Relaxed structures: HfCuGeSi

In HfCuGeSi, every Hf atom was replaced by Ti, Zr or Ta. Each began in the structure of HfCuGeSi, and the atoms and the lattice relaxed within its symmetry.

HfCuGeSi (P4/nmm), relaxed in LDA (VASP):
{"group": "P4/nmm", "origin": 2, "cell": {"a": 3.694, "c": 8.82}, "sites": [["Cu", "2a", 0.25, 0.75, 0], ["Ge", "2b", 0.25, 0.75, 0.5], ["Hf", "2c", 0.25, 0.25, 0.7416], ["Si", "2c", 0.25, 0.25, 0.1696]]}

HfCuGeSi (P4/nmm), relaxed in MS-B86bl (VASP):
{"group": "P4/nmm", "origin": 2, "cell": {"a": 3.732, "c": 8.911}, "sites": [["Cu", "2a", 0.25, 0.75, 0], ["Ge", "2b", 0.25, 0.75, 0.5], ["Hf", "2c", 0.25, 0.25, 0.7415], ["Si", "2c", 0.25, 0.25, 0.1709]]}

HfCuGeSi (P4/nmm), relaxed in r2SCAN+SOC (our DFT code):
{"group": "P4/nmm", "origin": 2, "cell": {"a": 3.722, "c": 9.01}, "sites": [["Cu", "2a", 0.25, 0.75, 0], ["Ge", "2b", 0.25, 0.75, 0.5], ["Hf", "2c", 0.25, 0.25, 0.7407], ["Si", "2c", 0.25, 0.25, 0.167]]}

HfCuGeSi (P4/nmm), relaxed in HSE06 (our DFT code):
{"group": "P4/nmm", "origin": 2, "cell": {"a": 3.736, "c": 9.017}, "sites": [["Cu", "2a", 0.25, 0.75, 0], ["Ge", "2b", 0.25, 0.75, 0.5], ["Hf", "2c", 0.25, 0.25, 0.7405], ["Si", "2c", 0.25, 0.25, 0.1695]]}

HfCuGeSi (P4/nmm), relaxed in HSEsol (our DFT code):
{"group": "P4/nmm", "origin": 2, "cell": {"a": 3.708, "c": 8.916}, "sites": [["Cu", "2a", 0.25, 0.75, 0], ["Ge", "2b", 0.25, 0.75, 0.5], ["Hf", "2c", 0.25, 0.25, 0.7408], ["Si", "2c", 0.25, 0.25, 0.1692]]}

HfCuGeSi (P4/nmm), relaxed in optB88-vdW (SIESTA):
{"group": "P4/nmm", "origin": 2, "cell": {"a": 3.779, "c": 9.017}, "sites": [["Cu", "2a", 0.25, 0.75, 0], ["Ge", "2b", 0.25, 0.75, 0.5], ["Hf", "2c", 0.25, 0.25, 0.7421], ["Si", "2c", 0.25, 0.25, 0.1708]]}

TiCuGeSi (P4/nmm), relaxed in PBEsol (our DFT code):
{"group": "P4/nmm", "origin": 2, "cell": {"a": 3.628, "c": 8.525}, "sites": [["Cu", "2a", 0.25, 0.75, 0], ["Ge", "2b", 0.25, 0.75, 0.5], ["Si", "2c", 0.25, 0.25, 0.1826], ["Ti", "2c", 0.25, 0.25, 0.7379]]}

TiCuGeSi (P4/nmm), relaxed in LDA (VASP):
{"group": "P4/nmm", "origin": 2, "cell": {"a": 3.607, "c": 8.468}, "sites": [["Cu", "2a", 0.25, 0.75, 0], ["Ge", "2b", 0.25, 0.75, 0.5], ["Si", "2c", 0.25, 0.25, 0.1818], ["Ti", "2c", 0.25, 0.25, 0.7382]]}

TiCuGeSi (P4/nmm), relaxed in MS-B86bl (VASP):
{"group": "P4/nmm", "origin": 2, "cell": {"a": 3.657, "c": 8.56}, "sites": [["Cu", "2a", 0.25, 0.75, 0], ["Ge", "2b", 0.25, 0.75, 0.5], ["Si", "2c", 0.25, 0.25, 0.1823], ["Ti", "2c", 0.25, 0.25, 0.7391]]}

TiCuGeSi (P4/nmm), relaxed in r2SCAN+SOC (our DFT code):
{"group": "P4/nmm", "origin": 2, "cell": {"a": 3.641, "c": 8.623}, "sites": [["Cu", "2a", 0.25, 0.75, 0], ["Ge", "2b", 0.25, 0.75, 0.5], ["Si", "2c", 0.25, 0.25, 0.1795], ["Ti", "2c", 0.25, 0.25, 0.7378]]}

TiCuGeSi (P4/nmm), relaxed in HSE06 (our DFT code):
{"group": "P4/nmm", "origin": 2, "cell": {"a": 3.637, "c": 8.623}, "sites": [["Cu", "2a", 0.25, 0.75, 0], ["Ge", "2b", 0.25, 0.75, 0.5], ["Si", "2c", 0.25, 0.25, 0.1837], ["Ti", "2c", 0.25, 0.25, 0.7371]]}

TiCuGeSi (P4/nmm), relaxed in HSEsol (our DFT code):
{"group": "P4/nmm", "origin": 2, "cell": {"a": 3.609, "c": 8.532}, "sites": [["Cu", "2a", 0.25, 0.75, 0], ["Ge", "2b", 0.25, 0.75, 0.5], ["Si", "2c", 0.25, 0.25, 0.1833], ["Ti", "2c", 0.25, 0.25, 0.7373]]}

ZrCuGeSi (P4/nmm), relaxed in PBEsol (our DFT code):
{"group": "P4/nmm", "origin": 2, "cell": {"a": 3.728, "c": 8.998}, "sites": [["Cu", "2a", 0.25, 0.75, 0], ["Ge", "2b", 0.25, 0.75, 0.5], ["Si", "2c", 0.25, 0.25, 0.1666], ["Zr", "2c", 0.25, 0.25, 0.7412]]}

ZrCuGeSi (P4/nmm), relaxed in LDA (VASP):
{"group": "P4/nmm", "origin": 2, "cell": {"a": 3.71, "c": 8.942}, "sites": [["Cu", "2a", 0.25, 0.75, 0], ["Ge", "2b", 0.25, 0.75, 0.5], ["Si", "2c", 0.25, 0.25, 0.1656], ["Zr", "2c", 0.25, 0.25, 0.7417]]}

ZrCuGeSi (P4/nmm), relaxed in MS-B86bl (VASP):
{"group": "P4/nmm", "origin": 2, "cell": {"a": 3.749, "c": 9.066}, "sites": [["Cu", "2a", 0.25, 0.75, 0], ["Ge", "2b", 0.25, 0.75, 0.5], ["Si", "2c", 0.25, 0.25, 0.1661], ["Zr", "2c", 0.25, 0.25, 0.7415]]}

ZrCuGeSi (P4/nmm), relaxed in r2SCAN+SOC (our DFT code):
{"group": "P4/nmm", "origin": 2, "cell": {"a": 3.745, "c": 9.128}, "sites": [["Cu", "2a", 0.25, 0.75, 0], ["Ge", "2b", 0.25, 0.75, 0.5], ["Si", "2c", 0.25, 0.25, 0.1626], ["Zr", "2c", 0.25, 0.25, 0.7411]]}

ZrCuGeSi (P4/nmm), relaxed in HSE06 (our DFT code):
{"group": "P4/nmm", "origin": 2, "cell": {"a": 3.75, "c": 9.084}, "sites": [["Cu", "2a", 0.25, 0.75, 0], ["Ge", "2b", 0.25, 0.75, 0.5], ["Si", "2c", 0.25, 0.25, 0.1672], ["Zr", "2c", 0.25, 0.25, 0.7408]]}

ZrCuGeSi (P4/nmm), relaxed in HSEsol (our DFT code):
{"group": "P4/nmm", "origin": 2, "cell": {"a": 3.723, "c": 8.99}, "sites": [["Cu", "2a", 0.25, 0.75, 0], ["Ge", "2b", 0.25, 0.75, 0.5], ["Si", "2c", 0.25, 0.25, 0.1667], ["Zr", "2c", 0.25, 0.25, 0.7412]]}

TaCuGeSi (P4/nmm), relaxed in PBEsol (our DFT code):
{"group": "P4/nmm", "origin": 2, "cell": {"a": 3.622, "c": 8.718}, "sites": [["Cu", "2a", 0.25, 0.75, 0], ["Ge", "2b", 0.25, 0.75, 0.5], ["Si", "2c", 0.25, 0.25, 0.1797], ["Ta", "2c", 0.25, 0.25, 0.7338]]}

TaCuGeSi (P4/nmm), relaxed in LDA (VASP):
{"group": "P4/nmm", "origin": 2, "cell": {"a": 3.607, "c": 8.669}, "sites": [["Cu", "2a", 0.25, 0.75, 0], ["Ge", "2b", 0.25, 0.75, 0.5], ["Si", "2c", 0.25, 0.25, 0.1785], ["Ta", "2c", 0.25, 0.25, 0.7344]]}

TaCuGeSi (P4/nmm), relaxed in MS-B86bl (VASP):
{"group": "P4/nmm", "origin": 2, "cell": {"a": 3.639, "c": 8.702}, "sites": [["Cu", "2a", 0.25, 0.75, 0], ["Ge", "2b", 0.25, 0.75, 0.5], ["Si", "2c", 0.25, 0.25, 0.1806], ["Ta", "2c", 0.25, 0.25, 0.734]]}

TaCuGeSi (P4/nmm), relaxed in r2SCAN+SOC (our DFT code):
{"group": "P4/nmm", "origin": 2, "cell": {"a": 3.628, "c": 8.791}, "sites": [["Cu", "2a", 0.25, 0.75, 0], ["Ge", "2b", 0.25, 0.75, 0.5], ["Si", "2c", 0.25, 0.25, 0.1782], ["Ta", "2c", 0.25, 0.25, 0.733]]}

TaCuGeSi (P4/nmm), relaxed in HSE06 (our DFT code):
{"group": "P4/nmm", "origin": 2, "cell": {"a": 3.629, "c": 8.818}, "sites": [["Cu", "2a", 0.25, 0.75, 0], ["Ge", "2b", 0.25, 0.75, 0.5], ["Si", "2c", 0.25, 0.25, 0.1813], ["Ta", "2c", 0.25, 0.25, 0.7314]]}

TaCuGeSi (P4/nmm), relaxed in HSEsol (our DFT code):
{"group": "P4/nmm", "origin": 2, "cell": {"a": 3.604, "c": 8.729}, "sites": [["Cu", "2a", 0.25, 0.75, 0], ["Ge", "2b", 0.25, 0.75, 0.5], ["Si", "2c", 0.25, 0.25, 0.1806], ["Ta", "2c", 0.25, 0.25, 0.7322]]}

TaCuGeSi (P4/nmm), relaxed in optB88-vdW (SIESTA):
{"group": "P4/nmm", "origin": 2, "cell": {"a": 3.677, "c": 8.898}, "sites": [["Cu", "2a", 0.25, 0.75, 0], ["Ge", "2b", 0.25, 0.75, 0.5], ["Si", "2c", 0.25, 0.25, 0.1798], ["Ta", "2c", 0.25, 0.25, 0.7334]]}

TaCuGeSi (P4/nmm), held on the lattice of HfCuGeSi, relaxed in r2SCAN (our DFT code):
{"group": "P4/nmm", "origin": 2, "cell": {"a": 3.723, "c": 9.013}, "sites": [["Cu", "2a", 0.25, 0.75, 0], ["Ge", "2b", 0.25, 0.75, 0.5], ["Si", "2c", 0.25, 0.25, 0.1762], ["Ta", "2c", 0.25, 0.25, 0.7321]]}

TaCuGeSi (P4/nmm), held on the lattice of HfCuGeSi, relaxed in PBEsol (our DFT code):
{"group": "P4/nmm", "origin": 2, "cell": {"a": 3.713, "c": 8.892}, "sites": [["Cu", "2a", 0.25, 0.75, 0], ["Ge", "2b", 0.25, 0.75, 0.5], ["Si", "2c", 0.25, 0.25, 0.1778], ["Ta", "2c", 0.25, 0.25, 0.7335]]}

TaCuGeSi (P4/nmm), held on the lattice of HfCuGeSi, relaxed in LDA (VASP):
{"group": "P4/nmm", "origin": 2, "cell": {"a": 3.694, "c": 8.82}, "sites": [["Cu", "2a", 0.25, 0.75, 0], ["Ge", "2b", 0.25, 0.75, 0.5], ["Si", "2c", 0.25, 0.25, 0.1766], ["Ta", "2c", 0.25, 0.25, 0.7342]]}

TaCuGeSi (P4/nmm), held on the lattice of HfCuGeSi, relaxed in MS-B86bl (VASP):
{"group": "P4/nmm", "origin": 2, "cell": {"a": 3.732, "c": 8.911}, "sites": [["Cu", "2a", 0.25, 0.75, 0], ["Ge", "2b", 0.25, 0.75, 0.5], ["Si", "2c", 0.25, 0.25, 0.1788], ["Ta", "2c", 0.25, 0.25, 0.7334]]}

TaCuGeSi (P4/nmm), held on the lattice of HfCuGeSi, relaxed in r2SCAN+SOC (our DFT code):
{"group": "P4/nmm", "origin": 2, "cell": {"a": 3.722, "c": 9.01}, "sites": [["Cu", "2a", 0.25, 0.75, 0], ["Ge", "2b", 0.25, 0.75, 0.5], ["Si", "2c", 0.25, 0.25, 0.1762], ["Ta", "2c", 0.25, 0.25, 0.7322]]}

TaCuGeSi (P4/nmm), held on the lattice of HfCuGeSi, relaxed in HSE06 (our DFT code):
{"group": "P4/nmm", "origin": 2, "cell": {"a": 3.735, "c": 9.018}, "sites": [["Cu", "2a", 0.25, 0.75, 0], ["Ge", "2b", 0.25, 0.75, 0.5], ["Si", "2c", 0.25, 0.25, 0.1802], ["Ta", "2c", 0.25, 0.25, 0.7303]]}

TaCuGeSi (P4/nmm), held on the lattice of HfCuGeSi, relaxed in HSEsol (our DFT code):
{"group": "P4/nmm", "origin": 2, "cell": {"a": 3.707, "c": 8.918}, "sites": [["Cu", "2a", 0.25, 0.75, 0], ["Ge", "2b", 0.25, 0.75, 0.5], ["Si", "2c", 0.25, 0.25, 0.1792], ["Ta", "2c", 0.25, 0.25, 0.7312]]}
